Relaxed structures: HfZr2O6

In HfZr2O6, every Hf atom was replaced by Ti or Ge. Each began in the structure of HfZr2O6, and the atoms and the lattice relaxed within its symmetry.

TiZr2O6 (Immm), unstable to distortion according to a learned potential, relaxed in LDA (VASP):
{"group": "Immm", "cell": {"a": 3.516, "b": 4.944, "c": 10.42}, "sites": [["O", "4g", 0, 0.2621, 0], ["O", "8l", 0, 0.2452, 0.3386], ["Ti", "2c", 0, 0, 0.5], ["Zr", "4i", 0, 0, 0.1645]]}

GeZr2O6 (Immm), unstable to distortion according to a learned potential, relaxed in LDA (VASP):
{"group": "Immm", "cell": {"a": 3.496, "b": 4.958, "c": 10.484}, "sites": [["Ge", "2c", 0, 0, 0.5], ["O", "4g", 0, 0.2635, 0], ["O", "8l", 0, 0.2421, 0.3395], ["Zr", "4i", 0, 0, 0.165]]}

GeZr2O6 (Immm), held on the lattice of HfZr2O6, relaxed in LDA (VASP):
{"group": "Immm", "cell": {"a": 3.548, "b": 5.018, "c": 10.643}, "sites": [["Ge", "2c", 0, 0, 0.5], ["O", "4g", 0, 0.2621, 0], ["O", "8l", 0, 0.243, 0.339], ["Zr", "4i", 0, 0, 0.165]]}
